Relaxed structures: Ba2SrP2O8

One point defect at a time was put into Ba2SrP2O8: Ba vacancy; Sr-on-Ba antisite; He interstitial. The perfect cell has 26 atoms. Its lattice was held, and the atoms relaxed.

Ba2SrP2O8 (R-3m), relaxed in PBEsol (VASP):
{"group": "R-3m", "cell": {"a": 5.509, "c": 20.594}, "sites": [["Ba", "6c", 0, 0, 0.2069], ["O", "6c", 0, 0, 0.3292], ["O", "18h", 0.0256, 0.5128, 0.2372], ["P", "6c", 0, 0, 0.4038], ["Sr", "3a", 0, 0, 0]]}

Ba2SrP2O8 (R-3m), relaxed in WC (SIESTA):
{"group": "R-3m", "cell": {"a": 5.495, "c": 20.683}, "sites": [["Ba", "6c", 0, 0, 0.207], ["O", "6c", 0, 0, 0.329], ["O", "18h", 0.0222, 0.5111, 0.237], ["P", "6c", 0, 0, 0.4037], ["Sr", "3a", 0, 0, 0]]}

A neutral Ba vacancy in Ba2SrP2O8 (R-3m), 26-atom cell, spin-polarized, relaxed in PBEsol (VASP):
25
Lattice="5.5093 0 0 2.7546 -4.7712 0 -2.7546 1.5904 -13.7296" pbc="T T T"
O 2.756 -1.591 -13.609
P 0.001 -0.001 -12.265
O 0 -1.468 -11.731
O -1.27 0.733 -11.734
O 1.271 0.734 -11.731
Ba 2.755 -1.591 -11.101
Ba 5.509 -3.181 -9.51
O 2.754 -3.305 -8.849
O 1.269 -0.733 -8.848
O 4.24 -0.733 -8.849
P 0 0 -8.31
O 5.507 -3.18 -7.029
Sr 2.755 -1.591 -6.827
O -0.001 0 -6.777
P 5.509 -3.18 -5.479
O 1.265 -2.45 -4.982
O 4.244 -2.45 -4.981
O 2.755 0.13 -4.982
Ba 0 0 -4.061
O 4.251 -3.907 -1.94
O 6.767 -3.907 -1.942
O 5.509 -1.728 -1.94
P 5.509 -3.181 -1.423
O 2.758 -1.592 -0.066
Sr -0.002 0.001 -0.053

A neutral Sr-on-Ba antisite in Ba2SrP2O8 (R-3m), 26-atom cell, relaxed in PBEsol (VASP):
26
Lattice="5.5093 0 0 2.7546 -4.7712 0 -2.7546 1.5904 -13.7296" pbc="T T T"
O 2.755 -1.59 -13.682
P 0 0 -12.339
O 0 -1.467 -11.805
O -1.27 0.733 -11.805
O 1.27 0.733 -11.805
Ba 2.755 -1.59 -11.16
Ba 5.509 -3.181 -9.437
O 2.755 -3.302 -8.836
O 1.272 -0.735 -8.836
O 4.237 -0.735 -8.836
P 0 0 -8.307
O 5.509 -3.181 -6.881
Sr 2.755 -1.59 -6.82
O 0 0 -6.772
P 5.509 -3.181 -5.339
O 1.277 -2.444 -4.817
O 4.233 -2.444 -4.817
O 2.755 0.116 -4.817
Ba 0 0 -4.23
Sr 2.755 -1.59 -2.557
O 4.236 -3.916 -2.015
O 6.782 -3.916 -2.015
O 5.509 -1.711 -2.015
P 5.509 -3.181 -1.489
O 2.755 -1.59 -0.151
Sr 0 0 -0.038

A neutral Sr-on-Ba antisite in Ba2SrP2O8 (R-3m), 26-atom cell, relaxed in WC (SIESTA):
26
Lattice="5.4946 0 0 2.7473 -4.7585 0 -2.7473 1.5862 -13.7887" pbc="T T T"
O 2.747 -1.586 -13.738
P 0 0 -12.394
O 0 -1.479 -11.851
O -1.281 0.739 -11.851
O 1.281 0.739 -11.851
Ba 2.747 -1.586 -11.211
Ba 5.495 -3.172 -9.472
O 2.747 -3.277 -8.877
O 1.283 -0.741 -8.877
O 4.212 -0.741 -8.877
P 0 0 -8.337
O 5.495 -3.172 -6.915
Sr 2.747 -1.586 -6.848
O 0 0 -6.794
P 5.495 -3.172 -5.364
O 1.288 -2.429 -4.833
O 4.207 -2.429 -4.833
O 2.747 0.099 -4.833
Ba 0 0 -4.253
Sr 2.747 -1.586 -2.558
O 4.211 -3.913 -2.032
O 6.778 -3.913 -2.032
O 5.495 -1.69 -2.032
P 5.495 -3.172 -1.496
O 2.747 -1.586 -0.157
Sr 0 0 -0.041

A neutral He interstitial in Ba2SrP2O8 (R-3m), 26-atom cell, relaxed in PBEsol (VASP):
27
Lattice="5.5093 0 0 2.7546 -4.7712 0 -2.7546 1.5904 -13.7296" pbc="T T T"
He 1.582 -2.584 -13.231
P -0.05 -0.064 -12.236
O -0.049 -1.566 -11.835
O -1.35 0.595 -11.708
O 1.188 0.651 -11.59
Ba 2.712 -1.635 -11.133
Ba 5.455 -3.23 -9.475
O 4.179 -0.787 -8.966
O 2.682 -3.349 -8.807
O 1.206 -0.786 -8.812
P -0.091 -0.064 -8.342
O 5.282 -3.312 -6.96
Sr 2.81 -1.546 -6.884
O -0.24 -0.15 -6.815
P 5.416 -3.215 -5.432
O 1.204 -2.465 -5.016
O 4.168 -2.466 -4.866
O 2.685 0.106 -4.848
Ba -0.066 -0.001 -4.313
Ba 2.686 -1.582 -2.611
O 5.43 -1.688 -2.181
O 6.715 -3.908 -2.119
O 4.2 -3.873 -1.809
P 5.516 -3.102 -1.523
O 5.835 -2.852 -0.036
O 2.891 -1.46 -0.028
Sr 5.132 -0.197 -0.044
